Relaxed structures: Fe7Ir

In Fe7Ir, one Ir atom in 4 was replaced by Mn, Ag or In. All runs used one cell of 32 atoms, in which the atoms and the lattice relaxed.

Fe7Ir (P4/mmm), spin-polarized, relaxed in r2SCAN:
{"group": "P4/mmm", "cell": {"a": 4.109, "c": 5.782}, "sites": [["Fe", "1a", 0, 0, 0], ["Fe", "1b", 0, 0, 0.5], ["Fe", "1c", 0.5, 0.5, 0], ["Fe", "4i", 0, 0.5, 0.2443], ["Ir", "1d", 0.5, 0.5, 0.5]]}

Fe7Ir (P4/mmm), spin-polarized, relaxed in r2SCAN+rVV10:
{"group": "P4/mmm", "cell": {"a": 4.095, "c": 5.761}, "sites": [["Fe", "1a", 0, 0, 0], ["Fe", "1b", 0, 0, 0.5], ["Fe", "1c", 0.5, 0.5, 0], ["Fe", "4i", 0, 0.5, 0.2441], ["Ir", "1d", 0.5, 0.5, 0.5]]}

Mn substituting for Ir in Fe7Ir (P4/mmm), 1 in 4, spin-polarized, relaxed in r2SCAN:
{"group": "I4/mmm", "cell": {"a": 8.206, "c": 11.593}, "sites": [["Fe", "4d", 0, 0.5, 0.25], ["Fe", "4e", 0, 0, 0.2473], ["Fe", "8f", 0.25, 0.25, 0.25], ["Fe", "8h", 0.2465, 0.2465, 0], ["Fe", "16n", 0, 0.2499, 0.1279], ["Fe", "16n", 0, 0.2503, 0.3718], ["Ir", "2b", 0, 0, 0.5], ["Ir", "4c", 0, 0.5, 0], ["Mn", "2a", 0, 0, 0]]}

Mn substituting for Ir in Fe7Ir (P4/mmm), 1 in 4, spin-polarized, relaxed in PBEsol:
{"group": "I4/mmm", "cell": {"a": 8.015, "c": 11.333}, "sites": [["Fe", "4d", 0, 0.5, 0.25], ["Fe", "4e", 0, 0, 0.2511], ["Fe", "8f", 0.25, 0.25, 0.25], ["Fe", "8h", 0.2493, 0.2493, 0.5], ["Fe", "16n", 0, 0.2449, 0.3741], ["Fe", "16n", 0, 0.25, 0.1295], ["Ir", "2a", 0, 0, 0], ["Ir", "4c", 0, 0.5, 0], ["Mn", "2b", 0, 0, 0.5]]}

Mn substituting for Ir in Fe7Ir (P4/mmm), 1 in 4, spin-polarized, relaxed in r2SCAN+rVV10:
{"group": "I4/mmm", "cell": {"a": 8.176, "c": 11.55}, "sites": [["Fe", "4d", 0, 0.5, 0.25], ["Fe", "4e", 0, 0, 0.2473], ["Fe", "8f", 0.25, 0.25, 0.25], ["Fe", "8h", 0.2466, 0.2466, 0], ["Fe", "16n", 0, 0.2498, 0.128], ["Fe", "16n", 0, 0.2502, 0.3717], ["Ir", "2b", 0, 0, 0.5], ["Ir", "4c", 0, 0.5, 0], ["Mn", "2a", 0, 0, 0]]}

Ag substituting for Ir in Fe7Ir (P4/mmm), 1 in 4, spin-polarized, relaxed in r2SCAN:
{"group": "I4/mmm", "cell": {"a": 8.216, "c": 11.642}, "sites": [["Ag", "2b", 0, 0, 0.5], ["Fe", "4d", 0, 0.5, 0.25], ["Fe", "4e", 0, 0, 0.2499], ["Fe", "8f", 0.25, 0.25, 0.25], ["Fe", "8h", 0.2496, 0.2496, 0.5], ["Fe", "16n", 0, 0.2497, 0.1276], ["Fe", "16n", 0, 0.254, 0.3696], ["Ir", "2a", 0, 0, 0], ["Ir", "4c", 0, 0.5, 0]]}

Ag substituting for Ir in Fe7Ir (P4/mmm), 1 in 4, spin-polarized, relaxed in PBEsol:
{"group": "I4/mmm", "cell": {"a": 8.044, "c": 11.467}, "sites": [["Ag", "2b", 0, 0, 0.5], ["Fe", "4d", 0, 0.5, 0.25], ["Fe", "4e", 0, 0, 0.2501], ["Fe", "8f", 0.25, 0.25, 0.25], ["Fe", "8h", 0.249, 0.249, 0.5], ["Fe", "16n", 0, 0.2499, 0.1288], ["Fe", "16n", 0, 0.2529, 0.3686], ["Ir", "2a", 0, 0, 0], ["Ir", "4c", 0, 0.5, 0]]}

Ag substituting for Ir in Fe7Ir (P4/mmm), 1 in 4, spin-polarized, relaxed in r2SCAN+rVV10:
{"group": "I4/mmm", "cell": {"a": 8.186, "c": 11.602}, "sites": [["Ag", "2b", 0, 0, 0.5], ["Fe", "4d", 0, 0.5, 0.25], ["Fe", "4e", 0, 0, 0.2498], ["Fe", "8f", 0.25, 0.25, 0.25], ["Fe", "8h", 0.2496, 0.2496, 0.5], ["Fe", "16n", 0, 0.2497, 0.1277], ["Fe", "16n", 0, 0.2537, 0.3696], ["Ir", "2a", 0, 0, 0], ["Ir", "4c", 0, 0.5, 0]]}

In substituting for Ir in Fe7Ir (P4/mmm), 1 in 4, spin-polarized, relaxed in r2SCAN:
{"group": "I4/mmm", "cell": {"a": 8.238, "c": 11.623}, "sites": [["Fe", "4d", 0, 0.5, 0.25], ["Fe", "4e", 0, 0, 0.2501], ["Fe", "8f", 0.25, 0.25, 0.25], ["Fe", "8h", 0.2494, 0.2494, 0], ["Fe", "16n", 0, 0.2498, 0.3726], ["Fe", "16n", 0, 0.2545, 0.1307], ["In", "2a", 0, 0, 0], ["Ir", "2b", 0, 0, 0.5], ["Ir", "4c", 0, 0.5, 0]]}

In substituting for Ir in Fe7Ir (P4/mmm), 1 in 4, spin-polarized, relaxed in PBEsol:
{"group": "I4/mmm", "cell": {"a": 8.067, "c": 11.468}, "sites": [["Fe", "4d", 0, 0.5, 0.25], ["Fe", "4e", 0, 0, 0.2501], ["Fe", "8f", 0.25, 0.25, 0.25], ["Fe", "8h", 0.2495, 0.2495, 0.5], ["Fe", "16n", 0, 0.2494, 0.1285], ["Fe", "16n", 0, 0.255, 0.3675], ["In", "2b", 0, 0, 0.5], ["Ir", "2a", 0, 0, 0], ["Ir", "4c", 0, 0.5, 0]]}

In substituting for Ir in Fe7Ir (P4/mmm), 1 in 4, spin-polarized, relaxed in r2SCAN+rVV10:
{"group": "I4/mmm", "cell": {"a": 8.207, "c": 11.584}, "sites": [["Fe", "4d", 0, 0.5, 0.25], ["Fe", "4e", 0, 0, 0.2501], ["Fe", "8f", 0.25, 0.25, 0.25], ["Fe", "8h", 0.2494, 0.2494, 0], ["Fe", "16n", 0, 0.2498, 0.3725], ["Fe", "16n", 0, 0.2542, 0.1307], ["In", "2a", 0, 0, 0], ["Ir", "2b", 0, 0, 0.5], ["Ir", "4c", 0, 0.5, 0]]}
